Relaxed structures: MgGeO3

In MgGeO3, one Ge atom in 6 was replaced by Ti, Mo or Ru. All runs used one cell of 30 atoms, in which the atoms and the lattice relaxed.

Ti substituting for Ge in MgGeO3 (Cmcm), 1 in 6, relaxed in HSE06:
{"group": "C2/m", "cell": {"a": 9.353, "b": 8.441, "c": 6.968, "beta": 91.26}, "sites": [["Ge", "2c", 0, 0, 0.5], ["Ge", "4g", 0, 0.3344, 0], ["Ge", "4h", 0, 0.3328, 0.5], ["Mg", "4i", 0.2378, 0.5, 0.7416], ["Mg", "8j", 0.2408, 0.1674, 0.747], ["O", "4i", 0.0852, 0, 0.7462], ["O", "4i", 0.1296, 0.5, 0.0646], ["O", "4i", 0.1298, 0.5, 0.4458], ["O", "8j", 0.0831, 0.333, 0.7523], ["O", "8j", 0.1299, 0.1676, 0.4435], ["O", "8j", 0.1313, 0.1707, 0.0691], ["Ti", "2a", 0, 0, 0]]}

Ti substituting for Ge in MgGeO3 (Cmcm), 1 in 6, relaxed in PBEsol:
{"group": "C2/m", "cell": {"a": 9.377, "b": 8.479, "c": 6.987, "beta": 91.19}, "sites": [["Ge", "2c", 0, 0, 0.5], ["Ge", "4g", 0, 0.334, 0], ["Ge", "4h", 0, 0.3329, 0.5], ["Mg", "4i", 0.2388, 0.5, 0.7459], ["Mg", "8j", 0.2412, 0.1671, 0.746], ["O", "4i", 0.085, 0, 0.746], ["O", "4i", 0.1313, 0.5, 0.4459], ["O", "4i", 0.1314, 0.5, 0.0638], ["O", "8j", 0.0837, 0.3328, 0.7527], ["O", "8j", 0.1315, 0.168, 0.4436], ["O", "8j", 0.1324, 0.1699, 0.0694], ["Ti", "2a", 0, 0, 0]]}

Ti substituting for Ge in MgGeO3 (Cmcm), 1 in 6, relaxed in r2SCAN:
{"group": "C2/m", "cell": {"a": 9.357, "b": 8.455, "c": 6.977, "beta": 91.19}, "sites": [["Ge", "2c", 0, 0, 0.5], ["Ge", "4g", 0, 0.3343, 0], ["Ge", "4h", 0, 0.3329, 0.5], ["Mg", "4i", 0.2385, 0.5, 0.744], ["Mg", "8j", 0.2415, 0.1673, 0.746], ["O", "4i", 0.0855, 0, 0.7454], ["O", "4i", 0.1304, 0.5, 0.0642], ["O", "4i", 0.1305, 0.5, 0.4454], ["O", "8j", 0.0834, 0.3329, 0.7523], ["O", "8j", 0.1306, 0.1678, 0.443], ["O", "8j", 0.1321, 0.1709, 0.0694], ["Ti", "2a", 0, 0, 0]]}

Ti substituting for Ge in MgGeO3 (Cmcm), 1 in 6, relaxed in r2SCAN+rVV10:
{"group": "C2/m", "cell": {"a": 9.327, "b": 8.437, "c": 6.959, "beta": 91.09}, "sites": [["Ge", "2c", 0, 0, 0.5], ["Ge", "4g", 0, 0.3343, 0], ["Ge", "4h", 0, 0.3329, 0.5], ["Mg", "4i", 0.2391, 0.5, 0.7439], ["Mg", "8j", 0.2419, 0.1672, 0.7465], ["O", "4i", 0.0854, 0, 0.7453], ["O", "4i", 0.1309, 0.5, 0.064], ["O", "4i", 0.1309, 0.5, 0.4448], ["O", "8j", 0.0833, 0.3329, 0.7521], ["O", "8j", 0.131, 0.1677, 0.4425], ["O", "8j", 0.1326, 0.1709, 0.0691], ["Ti", "2a", 0, 0, 0]]}

Mo substituting for Ge in MgGeO3 (Cmcm), 1 in 6, spin-polarized, relaxed in HSE06:
{"group": "C2/m", "cell": {"a": 9.368, "b": 8.542, "c": 6.998, "beta": 91.63}, "sites": [["Ge", "2c", 0, 0, 0.5], ["Ge", "4g", 0, 0.3385, 0], ["Ge", "4h", 0, 0.3328, 0.5], ["Mg", "4i", 0.2363, 0.5, 0.7275], ["Mg", "8j", 0.2418, 0.169, 0.749], ["Mo", "2a", 0, 0, 0], ["O", "4i", 0.0887, 0, 0.7451], ["O", "4i", 0.1294, 0.5, 0.4446], ["O", "4i", 0.1296, 0.5, 0.064], ["O", "8j", 0.0841, 0.3338, 0.7489], ["O", "8j", 0.1292, 0.1659, 0.4433], ["O", "8j", 0.1304, 0.1807, 0.0688]]}

Mo substituting for Ge in MgGeO3 (Cmcm), 1 in 6, spin-polarized, relaxed in PBEsol:
{"group": "C2/m", "cell": {"a": 9.381, "b": 8.587, "c": 7.013, "beta": 91.82}, "sites": [["Ge", "2c", 0, 0, 0.5], ["Ge", "4g", 0, 0.3383, 0], ["Ge", "4h", 0, 0.3333, 0.5], ["Mg", "4i", 0.238, 0.5, 0.7395], ["Mg", "8j", 0.2425, 0.1685, 0.743], ["Mo", "2a", 0, 0, 0], ["O", "4i", 0.0887, 0, 0.7456], ["O", "4i", 0.1311, 0.5, 0.4452], ["O", "4i", 0.1322, 0.5, 0.0633], ["O", "8j", 0.0848, 0.3335, 0.75], ["O", "8j", 0.131, 0.179, 0.0702], ["O", "8j", 0.131, 0.1668, 0.4444]]}

Mo substituting for Ge in MgGeO3 (Cmcm), 1 in 6, spin-polarized, relaxed in r2SCAN:
{"group": "C2/m", "cell": {"a": 9.368, "b": 8.559, "c": 7.007, "beta": 91.76}, "sites": [["Ge", "2c", 0, 0, 0.5], ["Ge", "4g", 0, 0.3384, 0], ["Ge", "4h", 0, 0.3331, 0.5], ["Mg", "4i", 0.2373, 0.5, 0.7341], ["Mg", "8j", 0.2427, 0.1687, 0.745], ["Mo", "2a", 0, 0, 0], ["O", "4i", 0.0892, 0, 0.7444], ["O", "4i", 0.1302, 0.5, 0.4449], ["O", "4i", 0.1307, 0.5, 0.0637], ["O", "8j", 0.0843, 0.3337, 0.7493], ["O", "8j", 0.1299, 0.1664, 0.4436], ["O", "8j", 0.1312, 0.1807, 0.0701]]}

Mo substituting for Ge in MgGeO3 (Cmcm), 1 in 6, spin-polarized, relaxed in r2SCAN+rVV10:
{"group": "C2/m", "cell": {"a": 9.337, "b": 8.54, "c": 6.987, "beta": 91.72}, "sites": [["Ge", "2c", 0, 0, 0.5], ["Ge", "4g", 0, 0.3382, 0], ["Ge", "4h", 0, 0.3332, 0.5], ["Mg", "4i", 0.2379, 0.5, 0.7381], ["Mg", "8j", 0.2432, 0.1686, 0.7436], ["Mo", "2a", 0, 0, 0], ["O", "4i", 0.0894, 0, 0.7441], ["O", "4i", 0.1306, 0.5, 0.4446], ["O", "4i", 0.1314, 0.5, 0.0634], ["O", "8j", 0.0841, 0.3336, 0.7496], ["O", "8j", 0.1304, 0.1666, 0.4434], ["O", "8j", 0.1318, 0.1805, 0.0704]]}

Ru substituting for Ge in MgGeO3 (Cmcm), 1 in 6, spin-polarized, relaxed in HSE06:
{"group": "C2/m", "cell": {"a": 9.338, "b": 8.502, "c": 6.969, "beta": 91.31}, "sites": [["Ge", "2c", 0, 0, 0.5], ["Ge", "4g", 0, 0.3361, 0], ["Ge", "4h", 0, 0.3343, 0.5], ["Mg", "4i", 0.2387, 0.5, 0.7611], ["Mg", "8j", 0.2415, 0.1687, 0.7392], ["O", "4i", 0.0873, 0, 0.7483], ["O", "4i", 0.1296, 0.5, 0.4415], ["O", "4i", 0.1311, 0.5, 0.0601], ["O", "8j", 0.0837, 0.3337, 0.7496], ["O", "8j", 0.1294, 0.1663, 0.444], ["O", "8j", 0.1307, 0.1771, 0.0682], ["Ru", "2a", 0, 0, 0]]}

Ru substituting for Ge in MgGeO3 (Cmcm), 1 in 6, spin-polarized, relaxed in PBEsol:
{"group": "C2/m", "cell": {"a": 9.353, "b": 8.552, "c": 6.99, "beta": 91.31}, "sites": [["Ge", "2c", 0, 0, 0.5], ["Ge", "4g", 0, 0.3365, 0], ["Ge", "4h", 0, 0.3344, 0.5], ["Mg", "4i", 0.2406, 0.5, 0.7605], ["Mg", "8j", 0.2419, 0.1683, 0.7394], ["O", "4i", 0.0875, 0, 0.7479], ["O", "4i", 0.1313, 0.5, 0.4415], ["O", "4i", 0.1332, 0.5, 0.0601], ["O", "8j", 0.0848, 0.3337, 0.7495], ["O", "8j", 0.131, 0.1664, 0.4434], ["O", "8j", 0.1312, 0.1765, 0.0675], ["Ru", "2a", 0, 0, 0]]}

Ru substituting for Ge in MgGeO3 (Cmcm), 1 in 6, spin-polarized, relaxed in r2SCAN:
{"group": "C2/m", "cell": {"a": 9.34, "b": 8.523, "c": 6.98, "beta": 91.3}, "sites": [["Ge", "2c", 0, 0, 0.5], ["Ge", "4g", 0, 0.3363, 0], ["Ge", "4h", 0, 0.3343, 0.5], ["Mg", "4i", 0.2397, 0.5, 0.7608], ["Mg", "8j", 0.2422, 0.1686, 0.7388], ["O", "4i", 0.088, 0, 0.7471], ["O", "4i", 0.1303, 0.5, 0.4413], ["O", "4i", 0.132, 0.5, 0.0601], ["O", "8j", 0.0841, 0.3337, 0.7494], ["O", "8j", 0.1301, 0.1664, 0.4433], ["O", "8j", 0.1315, 0.1778, 0.0682], ["Ru", "2a", 0, 0, 0]]}

Ru substituting for Ge in MgGeO3 (Cmcm), 1 in 6, spin-polarized, relaxed in r2SCAN+rVV10:
{"group": "C2/m", "cell": {"a": 9.309, "b": 8.505, "c": 6.961, "beta": 91.18}, "sites": [["Ge", "2c", 0, 0, 0.5], ["Ge", "4g", 0, 0.3364, 0], ["Ge", "4h", 0, 0.3342, 0.5], ["Mg", "4i", 0.2405, 0.5, 0.7582], ["Mg", "8j", 0.2426, 0.1685, 0.7406], ["O", "4i", 0.0881, 0, 0.7469], ["O", "4i", 0.1308, 0.5, 0.441], ["O", "4i", 0.1324, 0.5, 0.0601], ["O", "8j", 0.0841, 0.3337, 0.7492], ["O", "8j", 0.1305, 0.1662, 0.4425], ["O", "8j", 0.1321, 0.1779, 0.0676], ["Ru", "2a", 0, 0, 0]]}
